Relaxed structures: Fe2Pt4Ni3

Films of Fe2Pt4Ni3 were cut with (100) or (110) faces. Each has the bulk's composition, and bare surfaces. Indices refer to the conventional cell of the ordered crystal (C2/m). The in-plane lattice was held at the bulk's, and all atoms relaxed.

The (100) surface of Fe2Pt4Ni3 (C2/m), 7.8 Å film, spin-polarized, relaxed in r2SCAN:
18
Lattice="3.8004 0 0 0 7.913 0 0 0 19.6107" pbc="T T F"
Fe 0 5.425 6.65
Pt 0 0.01 6.653
Ni 0 2.708 6.71
Pt 1.9 4.088 7.657
Ni 1.9 6.699 7.761
Pt 1.9 1.429 7.909
Ni 0 2.755 9.128
Pt 0 5.438 9.146
Fe 0 0.218 9.221
Fe 1.9 4.124 10.389
Ni 1.9 1.587 10.482
Pt 1.9 6.817 10.465
Pt 0 2.913 11.701
Ni 0 5.556 11.849
Pt 0 0.254 11.954
Ni 1.9 1.634 12.901
Pt 1.9 4.332 12.957
Fe 1.9 6.83 12.961

The (100) surface of Fe2Pt4Ni3 (C2/m), 7.8 Å film, spin-polarized, relaxed in PBEsol:
18
Lattice="3.7591 0 0 0 7.8413 0 0 0 19.6107" pbc="T T F"
Pt 0 0.05 6.653
Ni 0 2.729 6.724
Fe 0 5.397 6.656
Pt 1.88 4.073 7.694
Ni 1.88 6.658 7.766
Pt 1.88 1.441 7.893
Fe 0 0.223 9.21
Ni 0 2.748 9.168
Pt 0 5.392 9.152
Ni 1.88 1.554 10.442
Fe 1.88 4.08 10.401
Pt 1.88 6.752 10.458
Pt 0 2.862 11.718
Ni 0 5.486 11.845
Pt 0 0.229 11.916
Ni 1.88 1.573 12.887
Pt 1.88 4.252 12.958
Fe 1.88 6.747 12.955

The (110) surface of Fe2Pt4Ni3 (C2/m), 10.2 Å film, spin-polarized, relaxed in r2SCAN:
27
Lattice="7.913 0.0486 0 -1.1634 4.3767 0 0 0 22.0503" pbc="T T F"
Pt 6.58 0.467 6.569
Ni 3.979 0.317 6.709
Fe 1.357 0.418 6.68
Pt 4.127 2.671 7.497
Pt 1.437 2.791 7.545
Ni 6.762 2.855 7.499
Fe 5.32 0.711 8.768
Pt 0.058 0.817 8.783
Ni 2.764 0.778 8.769
Ni 2.774 3.126 9.864
Pt 5.46 3.14 9.875
Fe 0.238 3.179 9.886
Pt 4.103 1.069 10.996
Ni 6.729 1.152 11.025
Pt 1.443 1.187 11.054
Ni 1.608 3.507 12.186
Fe 4.144 3.454 12.165
Pt 6.835 3.541 12.175
Pt 5.488 1.438 13.268
Fe 0.226 1.544 13.283
Ni 2.782 1.478 13.281
Pt 2.945 3.842 14.506
Ni 5.534 3.826 14.552
Pt 0.255 3.961 14.553
Ni 1.566 1.938 15.342
Fe 4.189 1.838 15.37
Pt 6.879 1.837 15.481

The (110) surface of Fe2Pt4Ni3 (C2/m), 10.2 Å film, spin-polarized, relaxed in PBEsol:
27
Lattice="7.8413 0.0002 0 -1.1795 4.3506 0 0 0 22.0503" pbc="T T F"
Pt 6.559 0.397 6.608
Fe 1.381 0.342 6.718
Ni 3.987 0.278 6.748
Pt 4.107 2.618 7.531
Pt 1.45 2.725 7.58
Ni 6.717 2.768 7.572
Ni 2.736 0.733 8.783
Fe 5.28 0.684 8.785
Pt 0.075 0.791 8.809
Fe 0.228 3.148 9.895
Ni 2.756 3.086 9.877
Pt 5.402 3.07 9.888
Pt 4.054 1.033 10.997
Ni 6.662 1.102 11.025
Pt 1.428 1.172 11.053
Fe 4.074 3.408 12.156
Ni 1.547 3.47 12.174
Pt 6.742 3.486 12.162
Pt 5.407 1.414 13.241
Fe 0.202 1.52 13.265
Ni 2.746 1.472 13.268
Pt 2.853 3.831 14.47
Ni 5.427 3.787 14.478
Pt 0.196 3.938 14.519
Ni 1.495 1.926 15.303
Fe 4.102 1.863 15.333
Pt 6.765 1.808 15.442
